Relaxed structures: CoPt

Films of CoPt with (001) faces were cut to different thicknesses. Each has the bulk's composition, and bare surfaces. Indices refer to the conventional cell of the ordered crystal (Pmma). On the hexagonal axes of the simpler crystal in which Co and Pt aren't told apart, (001) is of the type {10-10}. The in-plane lattice was held at the bulk's, and all atoms relaxed.

The (001) surface of CoPt (Pmma), 4.6 Å film, spin-polarized, relaxed in PBEsol (GPAW):
4
Lattice="4.2606 0 0 0 2.6743 0 0 0 15.9083" pbc="T T F"
Pt 1.065 1.337 6.594
Co 3.195 0 7.139
Co 1.065 0 8.769
Pt 3.195 1.337 9.314

The (001) surface of CoPt (Pmma), 9.1 Å film, spin-polarized, relaxed in PBEsol (GPAW):
8
Lattice="4.2606 0 0 0 2.6743 0 0 0 20.4583" pbc="T T F"
Pt 1.065 1.337 6.57
Co 3.195 0 7.144
Co 1.065 0 8.712
Pt 3.195 1.337 9.395
Pt 1.065 1.337 11.063
Co 3.195 0 11.746
Co 1.065 0 13.315
Pt 3.195 1.337 13.889

The (001) surface of CoPt (Pmma), 13.7 Å film, spin-polarized, relaxed in PBEsol (GPAW):
12
Lattice="4.2606 0 0 0 2.6743 0 0 0 25.0084" pbc="T T F"
Pt 1.065 1.337 6.566
Co 3.195 0 7.144
Co 1.065 0 8.707
Pt 3.195 1.337 9.392
Pt 1.065 1.337 11.046
Co 3.195 0 11.744
Co 1.065 0 13.264
Pt 3.195 1.337 13.963
Pt 1.065 1.337 15.616
Co 3.195 0 16.302
Co 1.065 0 17.864
Pt 3.195 1.337 18.442

The (001) surface of CoPt (Pmma), 18.2 Å film, spin-polarized, relaxed in PBEsol (GPAW):
16
Lattice="4.2606 0 0 0 2.6743 0 0 0 29.5585" pbc="T T F"
Pt 1.065 1.337 6.557
Co 3.195 0 7.137
Co 1.065 0 8.696
Pt 3.195 1.337 9.384
Pt 1.065 1.337 11.036
Co 3.195 0 11.744
Co 1.065 0 13.253
Pt 3.195 1.337 13.958
Pt 1.065 1.337 15.601
Co 3.195 0 16.305
Co 1.065 0 17.815
Pt 3.195 1.337 18.522
Pt 1.065 1.337 20.174
Co 3.195 0 20.862
Co 1.065 0 22.422
Pt 3.195 1.337 23.001
